Lu6NbO12 (R-3)

Lu6NbO12 was modelled from Y6NbO12 (R-3) by replacing Y by Lu.

How was it computed?
The geometry is from r2SCAN (our DFT code, 500 eV cutoff) under symmetry constraints. Values from the hybrid HSE06 (our DFT code), PBEsol (our DFT code) and the machine-learned potential MACE-MPA-0 follow a separate relaxation.

Computing times, on virtual CPUs of a shared AMD EPYC server
Method | k-points | One run
r2SCAN (our DFT code) | 5×5×5 | 2.1 min on 1 CPU
PBEsol (our DFT code) | 5×5×5 | 77 s on 1 CPU
r2SCAN (our DFT code, second run) | 5×5×5 | 75 s on 1 CPU
MS-PBEl (VASP) | 5×5×5 | not given
HISS (our DFT code) | 5×5×5 | 60 s on 8 CPUs
HSE06 (our DFT code) | 5×5×5 | 2.5 min on 16 CPUs
MACE-MPA-0 | n/a | under 1 s on 1 CPU
One run is the wall time to compute the 19-atom cell from scratch, at fixed geometry with those k-points, plus any analysis of its bands, orbitals and charges, which differs between methods.

HSE06 tends to make a metal's bands too wide and its moments too large, so a GGA is often nearer to measurement. The density of states is a broadened average over interpolated bands, and can be 20% or more from the value at the Fermi level itself.

What does the calculation predict?
Property | r2SCAN | HSE06 | PBEsol | MACE-MPA-0
Formation energy (eV/atom) | −3.604 | −3.381 | −3.371 | −3.577
Volume per atom (Å³) | 12.72 | 12.85 | 12.57 | 12.87
Bulk modulus (GPa) | n/a | n/a | 170 | 153
Density of states within 0.4 eV of E_F (states/eV per atom) | 0.49 | 0.41 | 0.50 | n/a
Shear modulus (GPa) | n/a | n/a | 71 | 67
Debye temperature from elasticity (K) | n/a | n/a | 397 | 385
Highest phonon at Γ (cm⁻¹) | 757 | n/a | 743 | 720

It has no band gap in r2SCAN, and the states at the Fermi level are mainly O p. It has none in HISS or HSE06 either.

What is known of its stability?
At 0 K, r2SCAN finds no imaginary vibration at the zone centre.

Where are the atoms?
Trigonal, R-3 (No. 148, hexagonal axes), with a = 9.596 Å, c = 9.094 Å
O 18f (0.1869, 0.2205, 0.398), 18f (0.1939, 0.0371, 0.113)
Lu 18f (0.1205, 0.4080, 0.019)
Nb 3a (0, 0, 0)